Cubic Li2Fe3B from first principles

The starting structure is that of Li2Pd3B (P4332), with Pd replaced by Fe.

Method
VASP relaxed the atoms and the lattice in PBE, with PBE PAW potentials (Li_sv, B, Fe_pv), a 520 eV cutoff, Gaussian smearing of 0.1 eV and 4×4×4 k-points along the computed cell's own vectors. The spins are collinear and spin–orbit coupling is left out, so no moment has an orbital part. An atom's moment is the part within a sphere round it, so the atoms' moments needn't add up to the cell's. In a test, such moments on V to Ni lay typically 0.2 to 0.4 μB from measured ordered moments. In a test, a search of spin orders like the one below ended with antiparallel spins for three in four known antiferromagnets, and with parallel ones for seven in eight ferromagnets.

Computing times, on virtual CPUs of a shared server
Method | k-points | Work | Runs | Total CPU time
PBE (VASP) | 4×4×4 | 1 cell of 24 atoms, relaxed | 8 | 6.4 h
A total includes any relaxation, mostly from another method's geometry, and further runs for band edges, spin states, other properties or references, whose cells and meshes can differ.

A machine-learned potential finds that the relaxed structure, once disturbed, distorts and gains about 5 meV per atom or more. The PBE formation energy is against the pure elements, each relaxed by the same method, and has no fitted corrections. In a test on known compounds, such values lay typically 0.05 eV per atom from measured enthalpies, and over 0.18 in one case of ten.

Structure
The crystal is cubic (P4332). Its 24-atom cell in fractional coordinates:
a, b, c = 6.41, 6.41, 6.41 Å; α, β, γ = 90°, 90°, 90°
Li 0.6846 0.1846 0.3154
Li 0.5654 0.9346 0.0654
Li 0.9346 0.0654 0.5654
Li 0.4346 0.4346 0.4346
Li 0.3154 0.6846 0.1846
Li 0.0654 0.5654 0.9346
Li 0.8154 0.8154 0.8154
Li 0.1846 0.3154 0.6846
B 0.625 0.375 0.875
B 0.875 0.625 0.375
B 0.375 0.875 0.625
B 0.125 0.125 0.125
Fe 0.9579 0.875 0.2079
Fe 0.625 0.7921 0.4579
Fe 0.375 0.2921 0.0421
Fe 0.875 0.2079 0.9579
Fe 0.0421 0.375 0.2921
Fe 0.5421 0.125 0.7079
Fe 0.125 0.7079 0.5421
Fe 0.7921 0.4579 0.625
Fe 0.2921 0.0421 0.375
Fe 0.2079 0.9579 0.875
Fe 0.7079 0.5421 0.125
Fe 0.4579 0.625 0.7921

Spin moments in μB, in the same order of atoms:
PBE: −0.03 −0.03 −0.03 −0.03 −0.03 −0.03 −0.03 −0.03 −0.17 −0.17 −0.17 −0.17 2.09 2.09 2.09 2.09 2.09 2.09 2.09 2.09 2.09 2.09 2.09 2.09

Results
Net spin moment of the 24-atom cell: PBE gives 22.78 μB
Formation energy: PBE gives 0.069 eV/atom
Volume: PBE gives 10.97 Å³ per atom

In PBE the state given has parallel spins, and no gap or one of under 0.1 eV. Its spins started with sizes of 3 μB on Fe. The crystal was first relaxed from a start with parallel spins, and two other patterns of signs were then tried at that geometry. The first state is the one given. The nearest other had antiparallel spins that don't cancel, with a net moment of 19.87 μB for this cell, and lay 43 meV per atom of Fe above it. An order that wasn't tried may lie lower. The relaxation kept the symmetry of the atoms and their starting spins. Any distortions of under 0.02 Å were then averaged out.

As the formation energy is positive, the crystal is unstable against its elements in this method.